Crystal record: Sc4CuO7 (C2/m)

Sc4CuO7 was built from Y4CuO7 (C2/m) by replacing Y by Sc.

Method
The geometry is from r2SCAN (our DFT code, 500 eV cutoff) under symmetry constraints. Values from PBEsol (our DFT code) and the machine-learned potential MACE-MPA-0 follow a separate relaxation.

Computing times, on virtual CPUs of a shared AMD EPYC server
Method | k-points | One run
r2SCAN (our DFT code) | 8×8×8 | 2.4 min on 1 CPU
r2SCAN (VASP) | 8×8×8 | not given
PBEsol (our DFT code) | 8×8×8 | 71 s on 1 CPU
r2SCAN+rVV10 (our DFT code) | 8×8×8 | 71 s on 1 CPU
HSE06 (our DFT code) | 8×8×8 | 52 s on 12 CPUs
MACE-MPA-0 | n/a | under 1 s on 1 CPU
PBEsol+DMFT (w2dynamics) | 10×10×10 | not given
One run is the wall time to compute the 12-atom cell from scratch, at fixed geometry with those k-points, plus any analysis of its bands, orbitals and charges, which differs between methods. DMFT's k-points and times are for primitive cells, which can have fewer atoms, and one run covers its bands and all the iterations of its loop.

A machine-learned potential finds that this structure, once disturbed, distorts and gains at least 71 meV per atom. The density of states is a broadened average over interpolated bands, and can be 20% or more from the value at the Fermi level itself.

Properties
Property | Method and value
Formation energy (eV/atom) | r2SCAN gives −3.171, PBEsol gives −2.978, MACE-MPA-0 gives −3.030
Volume per atom (Å³) | r2SCAN gives 10.98, PBEsol gives 10.82, MACE-MPA-0 gives 11.31
Density of states within 0.4 eV of E_F (states/eV per atom) | r2SCAN gives 0.07, PBEsol gives 0.07
Highest phonon at Γ (cm⁻¹) | PBEsol gives 751, MACE-MPA-0 gives 653

It has no band gap in r2SCAN, and the states at the Fermi level are mainly Cu d and O p. It has none in HSE06 either. Dynamical mean-field theory (PBEsol+DMFT in w2dynamics; U = 9.4 eV and J = 0.98 eV on Cu d; a static U of 8 eV on O p) describes the paramagnet at 600 K. Such results depend on U and J, and a gap is typically 0.6 eV off. The paramagnet is an insulator, whose states are 54% Cu d just below the gap and 70% just above. It has a gap of about 1.0 eV and unscreened d moments of up to 0.7 μB.

Stability
At 0 K, PBEsol finds it unstable against strain.

Structure
Monoclinic, C2/m (No. 12), with a = 11.481 Å, b = 3.685 Å, c = 8.275 Å, β = 131.2°
O 2b (0, 1/2, 0), 4i (0.2081, 0, 0.113), 4i (0.3541, 0, 0.560), 4i (0.0578, 0, 0.694)
Cu 2a (0, 0, 0)
Sc 4i (0.4086, 0, 0.160), 4i (0.1781, 0, 0.584)